Relaxed structures: CsCr5Se8

One point defect at a time was put into CsCr5Se8: Cr vacancy (site 3 of 3); Se vacancy (site 4 of 4); Cr interstitial. The perfect cell has 28 atoms. Its lattice was held, and the atoms relaxed.

A neutral Cr vacancy (site 3 of 3) in CsCr5Se8 (C2/m), 28-atom cell, spin-polarized, relaxed in r2SCAN (VASP):
27
Lattice="0 7.3888 0 2.351 0 -8.928 -9.5179 -1.8472 0.0118" pbc="T T T"
Cs 2.3 3.69 -8.899
Se -0.935 1.844 -8.827
Se -0.881 5.548 -8.683
Cr -1.972 -0.022 -7.504
Cr -1.954 3.724 -7.503
Se -6.255 -0.025 -5.904
Se -2.994 1.847 -5.93
Se -6.267 3.717 -5.899
Se -3.038 5.541 -5.878
Se 0.078 -0.004 -5.848
Se 0.089 3.698 -5.827
Cr -5.201 1.848 -4.63
Cr -8.338 -0.033 -4.461
Cr -5.275 5.54 -4.471
Cr 1.159 5.574 -4.473
Cr -1.932 0.017 -4.322
Cr -1.922 3.677 -4.321
Se -4.159 0.037 -3.096
Se -7.245 1.849 -3.119
Se -4.157 3.661 -3.098
Se -7.304 5.541 -3.076
Se -0.903 1.845 -3.002
Se -0.932 5.543 -3.009
Cr -5.211 1.85 -1.478
Se -6.223 0.134 -0.043
Se -6.219 3.558 -0.033
Cs -9.4 5.537 -0.014

A neutral Cr vacancy (site 3 of 3) in CsCr5Se8 (C2/m), 28-atom cell, spin-polarized, relaxed in PBEsol (VASP) (doubtful: it relaxed to a cell whose proportions differ from the given one's by over 8%):
27
Lattice="0 7.2921 0 2.2821 0 -8.7138 -9.3592 -1.823 -0.0202" pbc="T T T"
Cs -7.055 1.819 -8.713
Se -0.967 1.823 -8.65
Se -0.812 5.474 -8.473
Cr -1.966 -0.051 -7.368
Cr -1.939 3.702 -7.356
Se -6.15 -0.021 -5.801
Se -2.963 1.821 -5.816
Se -6.158 3.657 -5.801
Se -3.015 5.47 -5.751
Se 0.079 0.006 -5.742
Se 0.093 3.639 -5.702
Cr -5.13 1.82 -4.524
Cr -8.212 -0.05 -4.374
Cr -5.239 5.464 -4.38
Cr 1.128 5.52 -4.367
Cr -1.913 0.024 -4.236
Cr -1.899 3.623 -4.236
Se -4.109 0.031 -3.029
Se -7.164 1.83 -3.048
Se -4.108 3.616 -3.033
Se -7.208 5.466 -2.969
Se -0.92 1.822 -2.916
Se -0.946 5.473 -2.937
Cr -5.202 1.829 -1.425
Se -6.111 0.048 -0.087
Se -6.103 3.601 -0.074
Cs -9.287 5.466 -0.026

A neutral Se vacancy (site 4 of 4) in CsCr5Se8 (C2/m), 28-atom cell, spin-polarized, relaxed in r2SCAN (VASP):
27
Lattice="0 7.3888 0 2.351 0 -8.928 -9.5179 -1.8472 0.0118" pbc="T T T"
Cs 2.339 3.694 -8.922
Se -0.954 1.846 -8.801
Se -0.923 5.542 -8.84
Cr -1.953 -0.009 -7.456
Cr -1.943 3.703 -7.454
Se -3.044 1.844 -5.971
Se -6.179 3.703 -5.989
Se -6.288 -0.008 -5.924
Se 0.078 -0.02 -5.767
Se 0.084 3.715 -5.77
Se -2.967 5.547 -5.774
Cr -5.25 1.843 -4.632
Cr -8.194 3.694 -4.583
Cr -5.246 5.546 -4.606
Cr -8.342 -0.001 -4.429
Cr -1.957 0.084 -4.316
Cr -1.958 3.611 -4.324
Se -7.282 1.88 -3.088
Se -7.292 5.508 -3.083
Se -4.171 0.002 -3.033
Se -4.157 3.694 -3.034
Se -0.877 1.851 -2.937
Cr -5.234 1.848 -1.469
Cr -5.238 5.539 -1.462
Se -6.234 -0.003 -0.101
Se -6.227 3.695 -0.091
Cs -0.02 -0.001 -0.001

A neutral Se vacancy (site 4 of 4) in CsCr5Se8 (C2/m), 28-atom cell, spin-polarized, relaxed in PBEsol (VASP) (doubtful: it relaxed to a cell whose proportions differ from the given one's by over 8%):
27
Lattice="0 7.2921 0 2.2821 0 -8.7138 -9.3592 -1.823 -0.0202" pbc="T T T"
Se -0.922 5.471 -8.654
Se -0.948 1.822 -8.616
Cr -1.93 -0.013 -7.288
Cr -1.921 3.657 -7.288
Se -6.086 3.651 -5.887
Se -6.187 -0.003 -5.828
Se -2.999 1.821 -5.817
Se 0.076 -0.02 -5.664
Se 0.083 3.665 -5.668
Se -2.936 5.473 -5.652
Cr -5.181 1.822 -4.535
Cr -8.076 3.645 -4.502
Cr -5.191 5.472 -4.517
Cr -8.212 0 -4.36
Cr -1.931 0.07 -4.228
Cr -1.93 3.572 -4.24
Se -4.115 0.001 -2.97
Se -7.196 1.857 -3.007
Se -4.096 3.648 -2.969
Se -7.213 5.433 -2.996
Se -0.893 1.826 -2.866
Cr -5.161 1.825 -1.451
Cr -5.168 5.467 -1.449
Se -6.146 -0.003 -0.096
Se -6.14 3.647 -0.085
Cs -0.026 -0.003 -0.01
Cs -0.017 3.649 -0.013

A neutral Cr interstitial in CsCr5Se8 (C2/m), 28-atom cell, spin-polarized, relaxed in r2SCAN (VASP):
29
Lattice="0 7.3888 0 2.351 0 -8.928 -9.5179 -1.8472 0.0118" pbc="T T T"
Se -1.004 1.868 -8.821
Se -0.962 5.512 -8.803
Cr -1.93 0.004 -7.443
Cr -1.932 3.681 -7.426
Cr -4.91 5.548 -7.381
Se -6.215 -0.043 -5.994
Se -6.216 3.744 -5.996
Se 0.113 0.007 -5.856
Se -2.967 1.839 -5.861
Se 0.132 3.685 -5.865
Se -2.934 5.55 -5.776
Cr -5.196 1.85 -4.634
Cr -8.318 -0.019 -4.477
Cr -8.333 3.713 -4.484
Cr -5.247 5.543 -4.474
Cr -1.866 0.028 -4.28
Cr -1.865 3.666 -4.301
Se -7.237 1.852 -3.15
Se -4.139 0.003 -3.02
Se -0.833 1.872 -2.994
Se -4.14 3.69 -3.033
Se -7.298 5.538 -3.043
Se -0.857 5.52 -3.021
Cr -5.272 1.855 -1.486
Cr -5.222 5.533 -1.465
Cs -0.499 0.003 -0.181
Se -6.308 -0.087 -0.043
Cs -9.479 1.852 -0.004
Se -6.316 3.776 -0.028

A neutral Cr interstitial in CsCr5Se8 (C2/m), 28-atom cell, spin-polarized, relaxed in PBEsol (VASP) (doubtful: it relaxed to a cell whose proportions differ from the given one's by over 8%):
29
Lattice="0 7.2921 0 2.2821 0 -8.7138 -9.3592 -1.823 -0.0202" pbc="T T T"
Se -1.011 1.843 -8.635
Se -0.971 5.441 -8.641
Cr -1.92 -0.008 -7.28
Cr -1.922 3.645 -7.26
Cr -4.825 5.474 -7.18
Se -6.112 -0.046 -5.88
Se -6.116 3.699 -5.874
Se -2.945 1.816 -5.756
Se 0.133 3.635 -5.758
Se 0.11 0.005 -5.748
Se -2.908 5.483 -5.628
Cr -5.123 1.824 -4.541
Cr -8.194 -0.025 -4.404
Cr -5.185 5.472 -4.371
Cr 1.147 5.488 -4.386
Cr -1.85 0.044 -4.187
Cr -1.849 3.608 -4.22
Se -7.147 1.826 -3.082
Se -4.084 0.023 -2.95
Se -4.081 3.622 -2.97
Se -7.222 5.461 -2.964
Se -0.839 1.854 -2.911
Se -0.882 5.447 -2.947
Cr -5.204 1.828 -1.462
Cr -5.151 5.461 -1.502
Cs -0.465 0.001 -0.165
Se -6.204 -0.089 -0.073
Se -6.212 3.729 -0.058
Cs -9.314 1.83 -0.026
